Relaxed structures: WMoCSi

In WMoCSi, every Mo atom was replaced by Nb or Ta. Each began in the structure of WMoCSi, and the atoms and the lattice relaxed within its symmetry.

WMoCSi (P3m1), relaxed in WC (Quantum ESPRESSO):
{"group": "P3m1", "cell": {"a": 2.972, "c": 6.515}, "sites": [["C", "1b", "1/3", "2/3", 0.25], ["Mo", "1a", 0, 0, 0.4654], ["Si", "1b", "1/3", "2/3", 0.7469], ["W", "1a", 0, 0, 0.0377]]}

WNbCSi (P3m1), relaxed in WC (Quantum ESPRESSO):
{"group": "P3m1", "cell": {"a": 2.982, "c": 6.808}, "sites": [["C", "1b", "1/3", "2/3", 0.2403], ["Nb", "1a", 0, 0, 0.4573], ["Si", "1b", "1/3", "2/3", 0.7598], ["W", "1a", 0, 0, 0.0426]]}

WNbCSi (P3m1), relaxed in r2SCAN (our DFT code):
{"group": "P3m1", "cell": {"a": 2.994, "c": 6.802}, "sites": [["C", "1b", "1/3", "2/3", 0.2393], ["Nb", "1a", 0, 0, 0.4578], ["Si", "1b", "1/3", "2/3", 0.7611], ["W", "1a", 0, 0, 0.0417]]}

WNbCSi (P3m1), relaxed in PBE (CP2K):
{"group": "P3m1", "cell": {"a": 2.999, "c": 6.823}, "sites": [["C", "1b", "1/3", "2/3", 0.2394], ["Nb", "1a", 0, 0, 0.4571], ["Si", "1b", "1/3", "2/3", 0.7605], ["W", "1a", 0, 0, 0.0429]]}

WTaCSi (P3m1), relaxed in WC (Quantum ESPRESSO):
{"group": "P3m1", "cell": {"a": 2.981, "c": 6.794}, "sites": [["C", "1b", "1/3", "2/3", 0.2412], ["Si", "1b", "1/3", "2/3", 0.7603], ["Ta", "1a", 0, 0, 0.4568], ["W", "1a", 0, 0, 0.0417]]}

WTaCSi (P3m1), relaxed in r2SCAN (our DFT code):
{"group": "P3m1", "cell": {"a": 2.99, "c": 6.782}, "sites": [["C", "1b", "1/3", "2/3", 0.2409], ["Si", "1b", "1/3", "2/3", 0.7611], ["Ta", "1a", 0, 0, 0.4573], ["W", "1a", 0, 0, 0.0408]]}

WTaCSi (P3m1), relaxed in PBE (CP2K):
{"group": "P3m1", "cell": {"a": 2.995, "c": 6.805}, "sites": [["C", "1b", "1/3", "2/3", 0.2411], ["Si", "1b", "1/3", "2/3", 0.7606], ["Ta", "1a", 0, 0, 0.4562], ["W", "1a", 0, 0, 0.0421]]}

WTaCSi (P3m1), held on the lattice of WMoCSi, relaxed in PBEsol (our DFT code):
{"group": "P3m1", "cell": {"a": 2.962, "c": 6.501}, "sites": [["C", "1b", "1/3", "2/3", 0.2417], ["Si", "1b", "1/3", "2/3", 0.7593], ["Ta", "1a", 0, 0, 0.4608], ["W", "1a", 0, 0, 0.0382]]}

WTaCSi (P3m1), held on the lattice of WMoCSi, relaxed in WC (Quantum ESPRESSO):
{"group": "P3m1", "cell": {"a": 2.972, "c": 6.515}, "sites": [["C", "1b", "1/3", "2/3", 0.2417], ["Si", "1b", "1/3", "2/3", 0.7593], ["Ta", "1a", 0, 0, 0.4607], ["W", "1a", 0, 0, 0.0382]]}

WTaCSi (P3m1), held on the lattice of WMoCSi, relaxed in r2SCAN (our DFT code):
{"group": "P3m1", "cell": {"a": 2.982, "c": 6.499}, "sites": [["C", "1b", "1/3", "2/3", 0.2414], ["Si", "1b", "1/3", "2/3", 0.7601], ["Ta", "1a", 0, 0, 0.4613], ["W", "1a", 0, 0, 0.0371]]}

WTaCSi (P3m1), held on the lattice of WMoCSi, relaxed in PBE (CP2K):
{"group": "P3m1", "cell": {"a": 2.987, "c": 6.531}, "sites": [["C", "1b", "1/3", "2/3", 0.2417], ["Si", "1b", "1/3", "2/3", 0.7596], ["Ta", "1a", 0, 0, 0.4602], ["W", "1a", 0, 0, 0.0384]]}
